Relaxed structures: TiAg2Al

In TiAg2Al, every Ag atom was replaced by Co, Ni or Rh. Each began in the structure of TiAg2Al, and the atoms and the lattice relaxed within its symmetry.

TiRh2Al (Fm-3m), unstable to distortion according to a learned potential, relaxed in LDA (VASP):
{"group": "Fm-3m", "cell": {"a": 6.007}, "sites": [["Al", "4b", 0, 0, 0.5], ["Rh", "8c", 0.25, 0.25, 0.25], ["Ti", "4a", 0, 0, 0]]}

TiCo2Al (Fm-3m), held on the lattice of TiAg2Al, spin-polarized, relaxed in r2SCAN (our DFT code) (doubtful):
{"group": "Fm-3m", "cell": {"a": 6.405}, "sites": [["Al", "4b", 0, 0, 0.5], ["Co", "8c", 0.25, 0.25, 0.25], ["Ti", "4a", 0, 0, 0]]}

TiCo2Al (Fm-3m), held on the lattice of TiAg2Al, spin-polarized, relaxed in PBEsol (our DFT code):
{"group": "Fm-3m", "cell": {"a": 6.365}, "sites": [["Al", "4b", 0, 0, 0.5], ["Co", "8c", 0.25, 0.25, 0.25], ["Ti", "4a", 0, 0, 0]]}

TiCo2Al (Fm-3m), held on the lattice of TiAg2Al, spin-polarized, relaxed in LDA (VASP):
{"group": "Fm-3m", "cell": {"a": 6.305}, "sites": [["Al", "4b", 0, 0, 0.5], ["Co", "8c", 0.25, 0.25, 0.25], ["Ti", "4a", 0, 0, 0]]}
